Nb2Mo2S3Se5 (P3m1)

This crystal was modelled from W2Mo2S3Se5 (P3m1; itself made from WSe2 by substitution) by replacing W by Nb.

The geometry is from PBE+D3(BJ) (GPAW, 550 eV cutoff) under symmetry constraints.

Computing times, on virtual CPUs of a shared server
Method | k-points | One run
PBE+D3(BJ) (GPAW) | 11×11×1 | 2.1 min on 6 CPUs
One run is the wall time to compute the 12-atom cell from scratch, at fixed geometry with those k-points, plus any analysis of its bands, orbitals and charges, which differs between methods.

The density of states is a broadened average over interpolated bands, and can be 20% or more from the value at the Fermi level itself. The orbitals' densities at the program's own Fermi level add up to more than the PBE+D3(BJ) density of states. Two such values in three are over 10% too low, and some by half. The formation energy's elemental references include the S8 molecule.

The crystal is trigonal (P3m1). Its primitive cell in extended XYZ format, in Å:
12
Lattice="-1.6498 2.8575 0 -1.6498 -2.8575 0 0 0 24.7274" pbc="T T T"
S -1.65 -0.952 13.796
S 0 0 23.23
S 0 0 10.94
Se 0 0 19.948
Se -1.65 -0.952 16.973
Se -1.65 -0.952 1.37
Se 0 0 7.763
Se -1.65 -0.952 4.82
Mo 0 0 15.289
Mo -1.65 -0.952 9.446
Nb -1.65 -0.952 21.695
Nb 0 0 3.094

Formation energy (eV/atom): PBE+D3(BJ) gives −0.872
Volume per atom (Å³): PBE+D3(BJ) gives 19.43
Density of states within 0.4 eV of E_F (states/eV per atom): PBE+D3(BJ) gives 0.38

It has no band gap in PBE+D3(BJ), and the states at the Fermi level are mainly Nb d. The tight-binding model GFN1-xTB disagrees on the density of states within 0.4 eV of E_F, giving 0.55 states/eV per atom.